Relaxed structures: InAu7Ge2

Films of InAu7Ge2 with (100) faces were cut to different thicknesses. Each has the bulk's composition, and bare surfaces. Indices refer to the conventional cell of the ordered crystal (I4/mmm). The in-plane lattice was held at the bulk's, and all atoms relaxed.

The (100) surface of InAu7Ge2 (I4/mmm), 4.3 Å film, relaxed in PBEsol:
20
Lattice="19.7167 0 0 0 4.3376 0 0 0 15.1689" pbc="T T F"
In 0 2.169 6.296
Ge 6.531 2.169 6.418
Ge 13.185 2.169 6.418
Au 2.276 0 6.493
Au 17.441 0 6.493
Au 8.068 0 6.556
Au 11.648 0 6.556
Au 5.138 0 6.7
Au 14.579 0 6.7
Au 9.858 2.169 6.911
Au 0 0 8.258
Au 4.72 2.169 8.469
Au 14.996 2.169 8.469
Au 1.79 2.169 8.613
Au 17.927 2.169 8.613
Au 7.582 2.169 8.676
Au 12.135 2.169 8.676
Ge 3.327 0 8.751
Ge 16.39 0 8.751
In 9.858 0 8.873

The (100) surface of InAu7Ge2 (I4/mmm), 6.5 Å film, relaxed in PBEsol:
30
Lattice="19.7167 0 0 0 4.3376 0 0 0 17.3378" pbc="T T F"
In 0 2.169 6.232
Ge 6.557 2.169 6.342
Ge 13.16 2.169 6.342
Au 8.061 0 6.452
Au 11.656 0 6.452
Au 1.826 0 6.604
Au 17.89 0 6.604
Au 9.858 2.169 6.718
Au 5.183 0 6.771
Au 14.533 0 6.771
Au 0 0 8.669
Ge 3.423 0 8.669
In 9.858 0 8.669
Ge 16.294 0 8.669
Au 1.918 2.169 8.669
Au 4.969 2.169 8.669
Au 7.764 2.169 8.669
Au 11.953 2.169 8.669
Au 14.748 2.169 8.669
Au 17.799 2.169 8.669
Au 5.183 0 10.567
Au 14.533 0 10.567
Au 9.858 2.169 10.62
Au 1.826 0 10.734
Au 17.89 0 10.734
Au 8.061 0 10.886
Au 11.656 0 10.886
Ge 6.557 2.169 10.996
Ge 13.16 2.169 10.996
In 0 2.169 11.106

The (100) surface of InAu7Ge2 (I4/mmm), 6.5 Å film, relaxed in r2SCAN:
30
Lattice="20.0004 0 0 0 4.3587 0 0 0 17.3378" pbc="T T F"
In 0 2.179 5.775
Ge 6.546 2.179 6.378
Ge 13.455 2.179 6.378
Au 1.728 0 6.493
Au 8.122 0 6.526
Au 11.879 0 6.526
Au 18.272 0 6.493
Au 5.177 0 6.811
Au 14.823 0 6.811
Au 10 2.179 6.782
Au 0 0 8.669
Ge 3.291 0 8.669
In 10 0 8.669
Ge 16.709 0 8.669
Au 1.811 2.179 8.669
Au 4.94 2.179 8.669
Au 7.807 2.179 8.669
Au 12.193 2.179 8.669
Au 15.06 2.179 8.669
Au 18.19 2.179 8.669
Au 5.177 0 10.527
Au 14.823 0 10.527
Au 10 2.179 10.555
Au 1.728 0 10.845
Au 8.122 0 10.812
Au 11.879 0 10.812
Au 18.272 0 10.845
Ge 6.546 2.179 10.96
Ge 13.455 2.179 10.96
In 0 2.179 11.563

The (100) surface of InAu7Ge2 (I4/mmm), 8.7 Å film, relaxed in PBEsol:
40
Lattice="19.7167 0 0 0 4.3376 0 0 0 19.5067" pbc="T T F"
In 0 2.169 5.368
Au 1.423 0 6.183
Au 18.294 0 6.183
Au 8.487 0 6.409
Au 11.229 0 6.409
Ge 7.166 2.169 6.692
Ge 12.551 2.169 6.692
Au 9.858 2.169 7.532
Au 6.015 0 7.643
Au 13.701 0 7.643
Ge 3.434 0 7.67
Ge 16.283 0 7.67
Au 1.894 2.169 8.123
Au 17.822 2.169 8.123
Au 0 0 8.653
Au 4.651 2.169 8.861
Au 15.066 2.169 8.861
In 9.858 0 9.177
Au 7.446 2.169 9.334
Au 12.271 2.169 9.334
Au 2.413 0 10.172
Au 17.304 0 10.172
In 0 2.169 10.329
Au 5.207 0 10.646
Au 14.509 0 10.646
Au 9.858 2.169 10.854
Au 7.964 0 11.384
Au 11.753 0 11.384
Ge 6.424 2.169 11.837
Ge 13.292 2.169 11.837
Au 3.843 2.169 11.864
Au 15.874 2.169 11.864
Au 0 0 11.975
Ge 2.693 0 12.815
Ge 17.024 0 12.815
Au 1.371 2.169 13.098
Au 18.346 2.169 13.098
Au 8.436 2.169 13.324
Au 11.281 2.169 13.324
In 9.858 0 14.139

The (100) surface of InAu7Ge2 (I4/mmm), 8.7 Å film, relaxed in r2SCAN:
40
Lattice="20.0004 0 0 0 4.3587 0 0 0 19.5067" pbc="T T F"
In 0 2.179 4.918
Au 1.421 0 5.778
Au 18.579 0 5.778
Au 8.624 0 6.736
Au 11.376 0 6.736
Ge 7.299 2.179 7.202
Ge 12.702 2.179 7.202
Ge 3.424 0 7.278
Au 5.899 0 7.253
Au 14.101 0 7.253
Ge 16.576 0 7.278
Au 2.018 2.179 7.726
Au 17.982 2.179 7.726
Au 10 2.179 7.891
Au 0 0 8.289
Au 4.824 2.179 8.855
Au 15.176 2.179 8.855
In 10 0 9.577
Au 2.505 0 9.746
Au 17.496 0 9.746
Au 7.496 2.179 9.761
Au 12.505 2.179 9.761
In 0 2.179 9.93
Au 5.176 0 10.652
Au 14.825 0 10.652
Au 10 2.179 11.218
Au 0 0 11.616
Au 7.982 0 11.781
Au 12.018 0 11.781
Ge 6.576 2.179 12.228
Ge 13.425 2.179 12.228
Ge 2.701 0 12.305
Ge 17.299 0 12.305
Au 4.101 2.179 12.253
Au 15.899 2.179 12.253
Au 1.376 2.179 12.771
Au 18.624 2.179 12.771
Au 8.579 2.179 13.729
Au 11.421 2.179 13.729
In 10 0 14.589
